Trigonal Pb6SeS2Te3 from first principles

This crystal was built from Zn2SeTe (P3m1; itself made from ZnTe by substitution) by replacing 66.7% of the Se by S in an ordered pattern, then replacing Zn by Pb.

The geometry is from PBE (GPAW, 550 eV cutoff) under symmetry constraints. Single-point runs followed with the hybrid HSE06 (our DFT code). Values from the machine-learned potential SevenNet-0 follow a separate relaxation.

Computing times, on virtual CPUs of a shared Intel Xeon (Granite Rapids) server
Method | k-points | One run
PBE (GPAW) | 3×4×4 | not given
r2SCAN (our DFT code) | 3×4×4 | 78 s on 1 CPU
HSE06 (our DFT code) | 2×2×2 | 6.7 min on 1 CPU
SevenNet-0 | n/a | under 1 s on 1 CPU
One run is the wall time to compute the 12-atom cell from scratch, at fixed geometry with those k-points, plus any analysis of its bands, orbitals and charges, which differs between methods.

The cell's proportions changed by 36% as it relaxed. A machine-learned potential finds that this structure, once disturbed, distorts and gains at least 85 meV per atom. Spin-orbit coupling is left out of the properties listed below, though the crystal holds Pb and Te. The formation energy's elemental references include the S8 molecule.

The crystal is trigonal (P31m). Its primitive cell in POSCAR format:
Pb6SeS2Te3
1.0
0 0 6.454
0 9.2391 0
-8.0013 -4.6195 0
Pb S Se Te
6 2 1 3
Direct
0.933 0.3253 0
0.933 0.6667 0.6586
0.933 0.0081 0.3414
0.4874 0 0.6667
0.4874 0.3333 0.3333
0.4682 0.6667 0
0.9144 0 0.6667
0.9144 0.3333 0.3333
0.9213 0.6667 0
0.4193 0.3322 0
0.4193 0.6667 0.6656
0.4193 0.0011 0.3344

Property | PBE | HSE06 | SevenNet-0
Band gap (eV) | 1.05 | 1.45 | n/a
Formation energy (eV/atom) | −0.357 | n/a | −0.399
Volume per atom (Å³) | 39.76 | n/a | 40.51
Harmonic-mean electron mass (m_e) | 0.945 | n/a | n/a

In PBE the gap is direct; the valence edge is mainly Te p and Pb s; the conduction edge is mainly Pb p. Local-orbital LDA in the program SIESTA disagrees on the harmonic-mean electron mass, giving 0.471 m_e. r2SCAN in our DFT code disagrees on the harmonic-mean electron mass, giving 0.695 m_e.

At 0 K, SevenNet-0 finds a vibration that is very soft or unstable.